Relaxed structures: CuBiO2

The crystal structure of CuBiO2 was changed from Pma2 to Immm or P21/m. The composition was held, and the atoms and the lattice relaxed within each structure's symmetry.

CuBiO2 (Pma2), unstable to distortion according to a learned potential, relaxed in r2SCAN (VASP) (doubtful):
{"group": "Pma2", "cell": {"a": 4.762, "b": 6.537, "c": 4.26}, "sites": [["Bi", "2c", 0.25, 0.6985, 0.7816], ["Cu", "2c", 0.25, 0.0997, 0.0976], ["O", "2c", 0.25, 0.3472, 0.8629], ["O", "2c", 0.25, 0.831, 0.258]]}

CuBiO2 (Pma2), unstable to distortion according to a learned potential, relaxed in PBEsol (VASP):
{"group": "Pma2", "cell": {"a": 4.746, "b": 6.446, "c": 4.26}, "sites": [["Bi", "2c", 0.25, 0.7025, 0.7804], ["Cu", "2c", 0.25, 0.1, 0.0984], ["O", "2c", 0.25, 0.343, 0.8511], ["O", "2c", 0.25, 0.8315, 0.2701]]}

CuBiO2 (Pma2), unstable to distortion according to a learned potential, relaxed in r2SCAN+rVV10 (VASP):
{"group": "Pma2", "cell": {"a": 4.731, "b": 6.511, "c": 4.229}, "sites": [["Bi", "2c", 0.25, 0.6995, 0.7783], ["Cu", "2c", 0.25, 0.1004, 0.1001], ["O", "2c", 0.25, 0.3455, 0.857], ["O", "2c", 0.25, 0.8319, 0.2646]]}

CuBiO2 (Immm), relaxed in r2SCAN (VASP):
{"group": "Immm", "cell": {"a": 3.991, "b": 5.921, "c": 11.192}, "sites": [["Bi", "4j", 0, 0.5, 0.3056], ["Cu", "4g", 0, 0.2806, 0], ["O", "8l", 0, 0.2481, 0.162]]}

CuBiO2 (Immm), relaxed in r2SCAN+rVV10 (VASP):
{"group": "Immm", "cell": {"a": 3.937, "b": 5.892, "c": 11.185}, "sites": [["Bi", "4j", 0, 0.5, 0.3074], ["Cu", "4g", 0, 0.2815, 0], ["O", "8l", 0, 0.2484, 0.1618]]}

CuBiO2 (Immm), relaxed in LDA+U (SIESTA):
{"group": "Immm", "cell": {"a": 3.906, "b": 5.868, "c": 11.122}, "sites": [["Bi", "4j", 0, 0.5, 0.3107], ["Cu", "4g", 0, 0.284, 0], ["O", "8l", 0, 0.2454, 0.1613]]}

CuBiO2 (P21/m), relaxed in r2SCAN (VASP) (doubtful):
{"group": "P2_1/m", "cell": {"a": 6.076, "b": 3.577, "c": 6.682, "beta": 116.99}, "sites": [["Bi", "2e", 0.4226, 0.25, 0.2326], ["Cu", "2e", 0.03, 0.25, 0.6605], ["O", "2e", 0.3004, 0.75, 0.4195], ["O", "2e", 0.3684, 0.25, 0.8015]]}

CuBiO2 (P21/m), relaxed in r2SCAN+rVV10 (VASP):
{"group": "P2_1/m", "cell": {"a": 6.026, "b": 3.562, "c": 6.579, "beta": 117.23}, "sites": [["Bi", "2e", 0.4121, 0.25, 0.2263], ["Cu", "2e", 0.0334, 0.25, 0.6607], ["O", "2e", 0.2991, 0.75, 0.4192], ["O", "2e", 0.3747, 0.25, 0.806]]}

CuBiO2 (P21/m), relaxed in LDA+U (SIESTA):
{"group": "P2_1/m", "cell": {"a": 5.842, "b": 3.611, "c": 6.384, "beta": 114.54}, "sites": [["Bi", "2e", 0.4001, 0.25, 0.2215], ["Cu", "2e", 0.0413, 0.25, 0.6546], ["O", "2e", 0.2954, 0.75, 0.4246], ["O", "2e", 0.3816, 0.25, 0.8191]]}
